Relaxed structures: TiSnS4

A uniaxial stress strained TiSnS4 along [100]. Positive strain is tensile. Indices refer to the conventional cell of the ordered crystal (Imma). The atoms and the rest of the lattice relaxed, so that the only stress is the imposed one.

TiSnS4 (Imma), -1% uniaxial strain along [100], relaxed in PBE (VASP):
{"group": "Imma", "cell": {"a": 6.91, "b": 7.437, "c": 10.424}, "sites": [["S", "8h", 0, 0.0192, 0.2472], ["S", "8i", 0.2438, 0.25, 0.0103], ["Sn", "4b", 0, 0, 0.5], ["Ti", "4c", 0.25, 0.25, 0.25]]}

TiSnS4 (Imma), +1% uniaxial strain along [100], relaxed in PBE (VASP):
{"group": "Imma", "cell": {"a": 7.05, "b": 7.432, "c": 10.344}, "sites": [["S", "8h", 0, 0.0212, 0.2461], ["S", "8i", 0.2475, 0.25, 0.0091], ["Sn", "4b", 0, 0, 0.5], ["Ti", "4c", 0.25, 0.25, 0.25]]}

TiSnS4 (Imma), +2% uniaxial strain along [100], relaxed in PBE (VASP):
{"group": "Imma", "cell": {"a": 7.12, "b": 7.426, "c": 10.305}, "sites": [["S", "8h", 0, 0.0222, 0.2455], ["S", "8i", 0.2493, 0.25, 0.0084], ["Sn", "4b", 0, 0, 0.5], ["Ti", "4c", 0.25, 0.25, 0.25]]}

TiSnS4 (Imma), +2% uniaxial strain along [100], other dimensions held, relaxed in PBE (VASP):
{"group": "Imma", "cell": {"a": 7.12, "b": 7.435, "c": 10.385}, "sites": [["S", "8h", 0, 0.0224, 0.2466], ["S", "8i", 0.2494, 0.25, 0.0097], ["Sn", "4b", 0, 0, 0.5], ["Ti", "4c", 0.25, 0.25, 0.25]]}
